Crystal record: Ti2MoZn3 (P4/mmm)

Ti2MoZn3 was modelled from Ti2NbZn3 (P4/mmm) by replacing Nb by Mo.

The geometry is from r2SCAN (our DFT code, 500 eV cutoff) under symmetry constraints. Values from PBEsol (our DFT code) follow a separate relaxation.

Computing times, on virtual CPUs of a shared AMD EPYC server
Method | k-points | One run
r2SCAN (our DFT code) | 14×14×4 | 49 s on 1 CPU
PBEsol (our DFT code) | 14×14×4 | 34 s on 1 CPU
v2-sregTM (VASP) | 14×14×4 | not given
r2SCAN+SOC (our DFT code) | 14×14×4 | 82 s on 2 CPUs
HSE06 (our DFT code) | 13×13×4 | 41 s on 8 CPUs
PBEsol+DMFT (w2dynamics) | 18×18×4 | not given
One run is the wall time to compute the 6-atom cell from scratch, at fixed geometry with those k-points, plus any analysis of its bands, orbitals and charges, which differs between methods. DMFT's k-points and times are for primitive cells, which can have fewer atoms, and one run covers its bands and all the iterations of its loop.

The plasma energy is the unscreened one, from the bands' slopes on the Fermi surface, which was sampled on a fine grid of its own, and not on the k-mesh. It is not the plasmon's energy, which is shifted by transitions between bands. Among metals that have been measured, Drude fits to optical data mostly come within 10% of such values for simple and noble metals. They are up to about 40% lower for transition metals and their compounds, and lower still for strongly correlated ones. The mean over directions is a root mean square, and can be far from the value in any one direction: here the values in the basal plane and along c differ by a factor of up to 1.6. The resistivity is only the part that phonons cause in a perfect, ordered crystal, by the Boltzmann equation with harmonic phonons and no thermal expansion. In tests, half of 74 compounds measured 1.1 to 2 times r2SCAN's value, or 1.2 to 2.1 times PBEsol's, in part from their defects. A quarter measured more, carbides often several times as much, and a few about a third less than was computed. The mean over directions is the inverse of the mean conductivity, and is near a polycrystal's value.

Tetragonal, P4/mmm (No. 123), with a = 2.709 Å, c = 12.138 Å
Ti 2g (0, 0, 0.3335)
Zn 1d (1/2, 1/2, 1/2), 2h (1/2, 1/2, 0.1663)
Mo 1a (0, 0, 0)

At 0 K, r2SCAN finds no imaginary vibration in a supercell of 300 atoms, though the machine-learned potential SevenNet-0 finds it unstable against strain.

Property | r2SCAN | PBEsol
Formation energy (eV/atom) | −0.110 | −0.107
Volume per atom (Å³) | 14.84 | 14.52
Resistivity from phonons at 300 K (mean over directions), in μΩ cm | 24.0 | 28.0
Drude plasma energy (mean over directions), in eV | 4.62 | 4.59

It has no band gap in r2SCAN, and the states at the Fermi level are mainly Ti d. It has none in HSE06 either. Dynamical mean-field theory (PBEsol+DMFT in w2dynamics; U = 3.2 eV and J = 0.53 eV on Mo d; U = 3.7 eV and J = 0.57 eV on Ti d) describes the paramagnet at 600 K. Such results depend on U and J. The paramagnet is a Fermi liquid. It has a mass enhancement of 1.4 and no large unscreened d moment.